Crystal record: Sn2Si3Ge5 (Cm)

The starting structure is that of SiGe (F-43m), with 2/5 of the Si replaced by Sn in one ordered arrangement.

We optimised the atoms and lattice with plane-wave PBE in VASP, keeping the symmetry. We then ran rSCAN (VASP) on the result. For comparison we relaxed it with the machine-learned potential PET-OMat-S.

Computing times, on virtual CPUs of a shared server
Method | k-points | One run
PBE (VASP) | 7×7×7 | 3.4 min on 8 CPUs
rSCAN (VASP) | 7×7×7 | 8.7 min on 2 CPUs
PET-OMat-S | n/a | under 1 s on 1 CPU
One run is the wall time to compute the 10-atom cell from scratch, at fixed geometry with those k-points, plus any analysis of its bands, orbitals and charges, which differs between methods.

The crystal is monoclinic (Cm). Its primitive cell in extended XYZ format, in Å:
10
Lattice="0 -4.1206 0 6.8188 2.0603 0.0056 1.8668 2.0603 8.8281" pbc="T T T"
Si 2.463 0 5.302
Si 5.553 2.06 6.933
Si 6.226 0 3.671
Ge 7.947 2.06 7.336
Ge 1.803 -2.06 4.114
Ge 2.601 0 0.26
Ge 4.896 0 5.73
Ge 5.719 2.06 2.428
Sn 8.659 0 8.81
Sn 3.142 -2.06 1.796

Si has 4 Ge at 2.41 to 2.48 Å; Sn has 4 Ge at 2.63 to 2.68 Å.

At 0 K, PET-OMat-S finds no imaginary vibration in a supercell of 80 atoms. In PBE it is unstable against its elements.

Band gap (eV): PBE gives 0.06, rSCAN gives 0.30
Formation energy (eV/atom): PBE gives 0.061, PET-OMat-S gives 0.062
Volume per atom (Å³): PBE gives 24.80, PET-OMat-S gives 24.83
Bulk modulus (GPa): PET-OMat-S gives 58
Harmonic-mean electron mass (m_e): rSCAN gives 0.130
Harmonic-mean hole mass (m_e): rSCAN gives 0.06

The PBE gap is so narrow that the bands may be crossed or inverted.